Crystal record: Cs2PtCl3Br3 (R3m)

This crystal was modelled from Rb2PtCl3Br3 (R3m; itself made from Rb2PtCl6 by substitution) by replacing Rb by Cs.

Our DFT code relaxed the cell in PBE, with our DFT code's soft PAW datasets, plane waves to 420 eV, Gaussian smearing of 0.02 eV. That geometry also served for the hybrid HSE06@PBE (GPAW) and r2SCAN+D3(BJ) (our DFT code).

The HSE06@PBE k-mesh misses a band edge, which was reached by a step of 0.17 eV along the PBE bands. Spin-orbit coupling is left out of the properties listed below, though the crystal holds Pt. The formation energy's elemental references include the Br2 molecule.

data_Cs2PtCl3Br3
_symmetry_space_group_name_H-M 'R3m'
_symmetry_Int_Tables_number 160
_cell_length_a 7.678
_cell_length_b 7.678
_cell_length_c 18.751
_cell_angle_alpha 90
_cell_angle_beta 90
_cell_angle_gamma 120
loop_
_atom_site_label
_atom_site_fract_x
_atom_site_fract_y
_atom_site_fract_z
Cl1 0.5213 0.0427 0.259
Br1 0.1532 0.3064 0.0754
Cs1 0 0 0.2491
Cs2 0 0 0.7492
Pt1 0 0 0.9986

Pt has 3 Br at 2.50 and 3 Cl at 2.37 Å.

Property | Method and value
Band gap (eV) | PBE gives 1.75, HSE06@PBE gives 2.87, r2SCAN+D3(BJ) gives 2.00
Formation energy (eV/atom) | PBE gives −1.237
Volume per atom (Å³) | PBE gives 35.45
Bulk modulus (GPa) | PBE gives 8
Harmonic-mean electron mass (m_e) | PBE gives 0.864, r2SCAN+D3(BJ) gives 0.884
Mean electronic permittivity | PBE gives 3.18, r2SCAN+D3(BJ) gives 3.05

In PBE the gap is nearly direct; the valence edge is mainly Br p and Cl p; the conduction edge is mainly Pt d, Br p and Cl p.

At 0 K, PBE finds no imaginary vibration at the zone centre.

Computing times, on virtual CPUs of a shared Intel Xeon (Granite Rapids) server
Method | k-points | One run
PBE (our DFT code) | 4×4×4 | 60 s on 1 CPU
r2SCAN+D3(BJ) (our DFT code) | 4×4×4 | 41 s on 1 CPU
HSE06@PBE (GPAW) | 3×3×3 | not given
One run is the wall time to compute the 9-atom cell from scratch, at fixed geometry with those k-points, plus any analysis of its bands, orbitals and charges, which differs between methods.